Relaxed structures: K2AcLaS4

In K2AcLaS4, every S atom was replaced by O, Se or Te. Each began in the structure of K2AcLaS4, and the atoms and the lattice relaxed within its symmetry.

K2AcLaS4 (P2/m), relaxed in SOGGA (VASP):
{"group": "P2/m", "cell": {"a": 7.446, "b": 4.297, "c": 7.652, "beta": 108.91}, "sites": [["Ac", "1g", 0.5, 0, 0.5], ["K", "1a", 0, 0, 0], ["K", "1e", 0.5, 0.5, 0], ["La", "1f", 0, 0.5, 0.5], ["S", "2m", 0.2299, 0, 0.7099], ["S", "2n", 0.2549, 0.5, 0.2859]]}

K2AcLaS4 (P2/m), relaxed in r2SCAN+D3(BJ) (our DFT code):
{"group": "P2/m", "cell": {"a": 7.519, "b": 4.339, "c": 7.682, "beta": 109.03}, "sites": [["Ac", "1g", 0.5, 0, 0.5], ["K", "1a", 0, 0, 0], ["K", "1e", 0.5, 0.5, 0], ["La", "1f", 0, 0.5, 0.5], ["S", "2m", 0.2315, 0, 0.7135], ["S", "2n", 0.2542, 0.5, 0.2829]]}

K2AcLaO4 (P2/m), relaxed in PBEsol (our DFT code):
{"group": "P2/m", "cell": {"a": 6.514, "b": 3.757, "c": 6.569, "beta": 109.3}, "sites": [["Ac", "1g", 0.5, 0, 0.5], ["K", "1a", 0, 0, 0], ["K", "1e", 0.5, 0.5, 0], ["La", "1f", 0, 0.5, 0.5], ["O", "2m", 0.2248, 0, 0.6931], ["O", "2n", 0.2607, 0.5, 0.3043]]}

K2AcLaO4 (P2/m), relaxed in SOGGA (VASP):
{"group": "P2/m", "cell": {"a": 6.5, "b": 3.749, "c": 6.561, "beta": 109.27}, "sites": [["Ac", "1g", 0.5, 0, 0.5], ["K", "1a", 0, 0, 0], ["K", "1e", 0.5, 0.5, 0], ["La", "1f", 0, 0.5, 0.5], ["O", "2m", 0.2245, 0, 0.6926], ["O", "2n", 0.2607, 0.5, 0.3046]]}

K2AcLaSe4 (P2/m), relaxed in PBEsol (our DFT code):
{"group": "P2/m", "cell": {"a": 7.717, "b": 4.455, "c": 7.969, "beta": 108.82}, "sites": [["Ac", "1g", 0.5, 0, 0.5], ["K", "1a", 0, 0, 0], ["K", "1e", 0.5, 0.5, 0], ["La", "1f", 0, 0.5, 0.5], ["Se", "2m", 0.2313, 0, 0.7141], ["Se", "2n", 0.2535, 0.5, 0.2816]]}

K2AcLaSe4 (P2/m), relaxed in SOGGA (VASP):
{"group": "P2/m", "cell": {"a": 7.692, "b": 4.44, "c": 7.956, "beta": 108.79}, "sites": [["Ac", "1g", 0.5, 0, 0.5], ["K", "1a", 0, 0, 0], ["K", "1e", 0.5, 0.5, 0], ["La", "1f", 0, 0.5, 0.5], ["Se", "2m", 0.2311, 0, 0.7138], ["Se", "2n", 0.2535, 0.5, 0.2818]]}

K2AcLaTe4 (P2/m), relaxed in PBEsol (our DFT code):
{"group": "P2/m", "cell": {"a": 8.162, "b": 4.715, "c": 8.521, "beta": 108.63}, "sites": [["Ac", "1g", 0.5, 0, 0.5], ["K", "1a", 0, 0, 0], ["K", "1e", 0.5, 0.5, 0], ["La", "1f", 0, 0.5, 0.5], ["Te", "2m", 0.2329, 0, 0.7191], ["Te", "2n", 0.2518, 0.5, 0.2764]]}

K2AcLaTe4 (P2/m), relaxed in SOGGA (VASP):
{"group": "P2/m", "cell": {"a": 8.126, "b": 4.695, "c": 8.506, "beta": 108.58}, "sites": [["Ac", "1g", 0.5, 0, 0.5], ["K", "1a", 0, 0, 0], ["K", "1e", 0.5, 0.5, 0], ["La", "1f", 0, 0.5, 0.5], ["Te", "2m", 0.2327, 0, 0.7191], ["Te", "2n", 0.2516, 0.5, 0.2763]]}

K2AcLaTe4 (P2/m), relaxed in r2SCAN+D3(BJ) (our DFT code):
{"group": "P2/m", "cell": {"a": 8.235, "b": 4.756, "c": 8.536, "beta": 108.76}, "sites": [["Ac", "1g", 0.5, 0, 0.5], ["K", "1a", 0, 0, 0], ["K", "1e", 0.5, 0.5, 0], ["La", "1f", 0, 0.5, 0.5], ["Te", "2m", 0.2344, 0, 0.7222], ["Te", "2n", 0.2514, 0.5, 0.2737]]}

K2AcLaSe4 (P2/m), held on the lattice of K2AcLaS4, relaxed in r2SCAN (our DFT code):
{"group": "P2/m", "cell": {"a": 7.555, "b": 4.361, "c": 7.759, "beta": 108.93}, "sites": [["Ac", "1g", 0.5, 0, 0.5], ["K", "1a", 0, 0, 0], ["K", "1e", 0.5, 0.5, 0], ["La", "1f", 0, 0.5, 0.5], ["Se", "2m", 0.2353, 0, 0.7255], ["Se", "2n", 0.2499, 0.5, 0.2704]]}

K2AcLaSe4 (P2/m), held on the lattice of K2AcLaS4, relaxed in PBEsol (our DFT code):
{"group": "P2/m", "cell": {"a": 7.471, "b": 4.312, "c": 7.666, "beta": 108.94}, "sites": [["Ac", "1g", 0.5, 0, 0.5], ["K", "1a", 0, 0, 0], ["K", "1e", 0.5, 0.5, 0], ["La", "1f", 0, 0.5, 0.5], ["Se", "2m", 0.2348, 0, 0.7253], ["Se", "2n", 0.2495, 0.5, 0.2702]]}

K2AcLaSe4 (P2/m), held on the lattice of K2AcLaS4, relaxed in SOGGA (VASP):
{"group": "P2/m", "cell": {"a": 7.446, "b": 4.297, "c": 7.652, "beta": 108.91}, "sites": [["Ac", "1g", 0.5, 0, 0.5], ["K", "1a", 0, 0, 0], ["K", "1e", 0.5, 0.5, 0], ["La", "1f", 0, 0.5, 0.5], ["Se", "2m", 0.2347, 0, 0.7251], ["Se", "2n", 0.2494, 0.5, 0.2703]]}
